Crystal record: ZrSnS2Te2 (Pm)

The starting structure is that of SnSSe (P3m1), with half of the Sn replaced by Zr and Se replaced by Te in one ordered arrangement.

Structure relaxed by r2SCAN+D3(BJ) in our DFT code. Relaxed separately: rVV10 (our DFT code).

Computing times, on virtual CPUs of a shared AMD EPYC server
Method | k-points | One run
r2SCAN+D3(BJ) (our DFT code) | 5×9×5 | 75 s on 1 CPU
r2SCAN+D3(BJ) (VASP) | 5×9×5 | not given
rVV10 (our DFT code) | 5×9×5 | 48 s on 1 CPU
r2SCAN (our DFT code) | 5×9×5 | 33 s on 1 CPU
HSE06+D3(BJ) (our DFT code) | 5×9×5 | 65 s on 4 CPUs
HSEsol (our DFT code) | 5×9×5 | 72 s on 4 CPUs
One run is the wall time to compute the 6-atom cell from scratch, at fixed geometry with those k-points, plus any analysis of its bands, orbitals and charges, which differs between methods.

The formation energy's elemental references include the S8 molecule. The density of states is a broadened average over interpolated bands, and can be 20% or more from the value at the Fermi level itself. The k-mesh alone can make changes of about 3% in the density of states, so its trend here is hardly resolved.

The crystal is monoclinic (Pm). Its primitive cell in JSON:
{"lattice_angstrom": [[6.4865, 0.0, -0.0608], [0.0, 3.7979, 0.0], [-0.0636, 0.0, 6.8361]], "species": ["S", "S", "Zr", "Sn", "Te", "Te"], "fractional": [[0.7624, 0.0, 0.8403], [0.7754, 0.5, 0.3262], [0.9345, 0.5, 0.6649], [0.0077, 0.0, 0.1733], [0.2653, 0.5, 0.969], [0.2548, 0.0, 0.5263]]}

Formation energy (eV/atom): r2SCAN+D3(BJ) gives −0.861, rVV10 gives −0.744
Volume per atom (Å³): r2SCAN+D3(BJ) gives 28.07, rVV10 gives 29.08
Bulk modulus (GPa): rVV10 gives 27
Density of states at E_F (states/eV per atom): r2SCAN+D3(BJ) gives 0.26, rVV10 gives 0.31
Shear modulus (GPa): rVV10 gives 11
Highest phonon at Γ (cm⁻¹): rVV10 gives 287

It has no band gap in r2SCAN+D3(BJ). It has none in HSE06+D3(BJ) or HSEsol either.

At 0 K, rVV10 finds no imaginary vibration at the zone centre.